Relaxed structures: Pb3O4

Biaxial strain was applied to Pb3O4 in the (100) plane. Positive strain is tensile. The atoms and the rest of the lattice relaxed, so that the only stress is the imposed one.

Pb3O4 (P42/mbc), relaxed in r2SCAN (VASP):
{"group": "P4_2/mbc", "cell": {"a": 8.903, "c": 6.645}, "sites": [["O", "8g", 0.1713, 0.3287, 0.25], ["O", "8h", 0.0944, 0.6348, 0.5], ["Pb", "4d", 0, 0.5, 0.25], ["Pb", "8h", 0.1447, 0.1636, 0.5]]}

Pb3O4 (P42/mbc), -2% biaxial strain in the (100) plane, relaxed in r2SCAN (VASP):
{"group": "Pbam", "cell": {"a": 8.725, "b": 9.175, "c": 6.513}, "sites": [["O", "4g", 0.0982, 0.1315, 0], ["O", "4h", 0.139, 0.0936, 0.5], ["O", "8i", 0.1715, 0.83, 0.2503], ["Pb", "4e", 0, 0, 0.2505], ["Pb", "4g", 0.1361, 0.6687, 0], ["Pb", "4h", 0.1561, 0.3472, 0.5]]}

Pb3O4 (P42/mbc), -2% biaxial strain in the (100) plane, relaxed in PBEsol (VASP):
{"group": "Pbam", "cell": {"a": 8.648, "b": 9.106, "c": 6.541}, "sites": [["O", "4g", 0.0974, 0.1336, 0], ["O", "4h", 0.142, 0.092, 0.5], ["O", "8i", 0.172, 0.8285, 0.2506], ["Pb", "4e", 0, 0, 0.2506], ["Pb", "4g", 0.1336, 0.6682, 0], ["Pb", "4h", 0.1555, 0.348, 0.5]]}

Pb3O4 (P42/mbc), -1% biaxial strain in the (100) plane, relaxed in r2SCAN (VASP):
{"group": "Pbam", "cell": {"a": 8.814, "b": 9.044, "c": 6.579}, "sites": [["O", "4g", 0.0962, 0.133, 0], ["O", "4h", 0.1369, 0.0939, 0.5], ["O", "8i", 0.1713, 0.8293, 0.2502], ["Pb", "4e", 0, 0, 0.2503], ["Pb", "4g", 0.1404, 0.6663, 0], ["Pb", "4h", 0.1598, 0.351, 0.5]]}

Pb3O4 (P42/mbc), -1% biaxial strain in the (100) plane, relaxed in PBEsol (VASP):
{"group": "Pbam", "cell": {"a": 8.737, "b": 8.968, "c": 6.608}, "sites": [["O", "4g", 0.0952, 0.1354, 0], ["O", "4h", 0.1399, 0.0923, 0.5], ["O", "8i", 0.172, 0.8279, 0.2504], ["Pb", "4e", 0, 0, 0.2503], ["Pb", "4g", 0.1382, 0.6657, 0], ["Pb", "4h", 0.1595, 0.3524, 0.5]]}

Pb3O4 (P42/mbc), +1% biaxial strain in the (100) plane, relaxed in r2SCAN (VASP):
{"group": "Pbam", "cell": {"a": 8.754, "b": 8.992, "c": 6.712}, "sites": [["O", "4g", 0.1368, 0.0925, 0], ["O", "4h", 0.0953, 0.1325, 0.5], ["O", "8i", 0.1716, 0.8284, 0.2496], ["Pb", "4e", 0, 0, 0.2497], ["Pb", "4g", 0.1609, 0.3511, 0], ["Pb", "4h", 0.1397, 0.6673, 0.5]]}

Pb3O4 (P42/mbc), +1% biaxial strain in the (100) plane, relaxed in PBEsol (VASP):
{"group": "Pbam", "cell": {"a": 8.678, "b": 8.913, "c": 6.741}, "sites": [["O", "4g", 0.1397, 0.0909, 0], ["O", "4h", 0.094, 0.1349, 0.5], ["O", "8i", 0.1725, 0.8271, 0.2496], ["Pb", "4e", 0, 0, 0.2496], ["Pb", "4g", 0.1606, 0.3527, 0], ["Pb", "4h", 0.1375, 0.6668, 0.5]]}

Pb3O4 (P42/mbc), +2% biaxial strain in the (100) plane, relaxed in r2SCAN (VASP):
{"group": "Pbam", "cell": {"a": 8.597, "b": 9.081, "c": 6.779}, "sites": [["O", "4g", 0.139, 0.0909, 0], ["O", "4h", 0.0966, 0.1301, 0.5], ["O", "8i", 0.1721, 0.8281, 0.2494], ["Pb", "4e", 0, 0, 0.2493], ["Pb", "4g", 0.1578, 0.3468, 0], ["Pb", "4h", 0.134, 0.6708, 0.5]]}

Pb3O4 (P42/mbc), +2% biaxial strain in the (100) plane, relaxed in PBEsol (VASP):
{"group": "Pbam", "cell": {"a": 8.519, "b": 9.001, "c": 6.808}, "sites": [["O", "4g", 0.1423, 0.0887, 0], ["O", "4h", 0.0957, 0.1321, 0.5], ["O", "8i", 0.1723, 0.8261, 0.249], ["Pb", "4e", 0, 0, 0.2492], ["Pb", "4g", 0.1579, 0.348, 0], ["Pb", "4h", 0.1312, 0.6701, 0.5]]}

Pb3O4 (P42/mbc), +2% biaxial strain in the (100) plane, other dimensions held, relaxed in r2SCAN (VASP):
{"group": "Pbam", "cell": {"a": 8.903, "b": 9.081, "c": 6.779}, "sites": [["O", "4g", 0.1329, 0.0932, 0], ["O", "4h", 0.0947, 0.1304, 0.5], ["O", "8i", 0.1704, 0.8302, 0.2498], ["Pb", "4e", 0, 0, 0.2498], ["Pb", "4g", 0.1656, 0.3497, 0], ["Pb", "4h", 0.1438, 0.6706, 0.5]]}

Pb3O4 (P42/mbc), +2% biaxial strain in the (100) plane, other dimensions held, relaxed in PBEsol (VASP):
{"group": "Pbam", "cell": {"a": 8.825, "b": 9.001, "c": 6.808}, "sites": [["O", "4g", 0.1359, 0.0914, 0], ["O", "4h", 0.0934, 0.1329, 0.5], ["O", "8i", 0.1711, 0.8287, 0.2496], ["Pb", "4e", 0, 0, 0.2497], ["Pb", "4g", 0.1655, 0.3511, 0], ["Pb", "4h", 0.1418, 0.6702, 0.5]]}
